Tetragonal Pd2NiRu5 from first principles

Pd2NiRu5 was built from CoNi3 (P4/mmm) by replacing 83.3% of the Ni by Ru in an ordered pattern, then replacing Co by Pd.

Method
Structure relaxed by r2SCAN in our DFT code. Also run on that structure: MS0 (VASP). Relaxed separately: PBEsol (our DFT code) and the machine-learned potential PET-OMat-S.

Computing times, on virtual CPUs of a shared AMD EPYC server
Method | k-points | One run
r2SCAN (our DFT code) | 11×11×11 | 2.3 min on 1 CPU
PBEsol (our DFT code) | 11×11×11 | 72 s on 1 CPU
MS0 (VASP) | 11×11×11 | not given
r2SCAN+rVV10 (our DFT code) | 11×11×11 | 87 s on 1 CPU
PET-OMat-S | n/a | under 1 s on 1 CPU
One run is the wall time to compute the 8-atom cell from scratch, at fixed geometry with those k-points, plus any analysis of its bands, orbitals and charges, which differs between methods.

The properties listed below are for a state with no moment on Ni. MS0 is the first meta-GGA “made simple”. The density of states is a broadened average over interpolated bands, and can be 20% or more from the value at the Fermi level itself.

Structure
The crystal is tetragonal (I4/mmm). Its primitive cell in extended XYZ format, in Å:
8
Lattice="-2.6496 2.6496 0 -2.6496 -2.6496 0 2.6496 0 7.697" pbc="T T T"
Pd -2.65 0 7.625
Pd -2.65 0 0.072
Ru 0 0 3.848
Ru -1.325 -1.325 2.021
Ru -1.325 1.325 2.021
Ru -1.325 -1.325 5.676
Ru -1.325 1.325 5.676
Ni -2.65 0 3.848

Properties
Property | Method and value
Formation energy (eV/atom) | r2SCAN gives 0.232, PBEsol gives 0.210, PET-OMat-S gives 0.213
Volume per atom (Å³) | r2SCAN gives 13.51, PBEsol gives 13.30, PET-OMat-S gives 13.79
Bulk modulus (GPa) | PBEsol gives 289, PET-OMat-S gives 243
Density of states at E_F (states/eV per atom) | r2SCAN gives 1.31, PBEsol gives 1.38, MS0 gives 1.19
Shear modulus (GPa) | PBEsol gives 141, PET-OMat-S gives 115
Debye temperature from elasticity (K) | PBEsol gives 478, PET-OMat-S gives 435
Highest phonon at Γ (cm⁻¹) | r2SCAN gives 230, PBEsol gives 234, PET-OMat-S gives 224

It has no band gap in r2SCAN, and the states at the Fermi level are mainly Ru d. The hybrid HSE06 in our DFT code has no result, as its electronic state failed the program's own checks.

Stability
At 0 K, r2SCAN finds no imaginary vibration at the zone centre. In r2SCAN it is unstable against its elements.